Relaxed structures: ZnTe

In ZnTe, a fraction x of the Zn atoms was replaced by Mg. Every composition used one cell of 8 atoms with 4 of these sites, and the atoms and the lattice relaxed.

ZnTe (F-43m), relaxed in PBE+D3 (CP2K):
{"group": "F-43m", "cell": {"a": 6.135}, "sites": [["Te", "4d", 0.25, 0.25, 0.75], ["Zn", "4b", 0, 0, 0.5]]}

MgZn3Te4 (P-43m), relaxed in PBEsol (Quantum ESPRESSO):
{"group": "P-43m", "cell": {"a": 6.163}, "sites": [["Mg", "1b", 0.5, 0.5, 0.5], ["Te", "4e", 0.2424, 0.2424, 0.7576], ["Zn", "3d", 0, 0, 0.5]]}

Mg3ZnTe4 (P-43m), relaxed in PBEsol (Quantum ESPRESSO):
{"group": "P-43m", "cell": {"a": 6.344}, "sites": [["Mg", "3c", 0, 0.5, 0.5], ["Te", "4e", 0.2416, 0.2416, 0.2416], ["Zn", "1a", 0, 0, 0]]}

MgTe (F-43m), relaxed in PBE+D3 (CP2K):
{"group": "F-43m", "cell": {"a": 6.472}, "sites": [["Mg", "4b", 0, 0, 0.5], ["Te", "4d", 0.25, 0.25, 0.75]]}
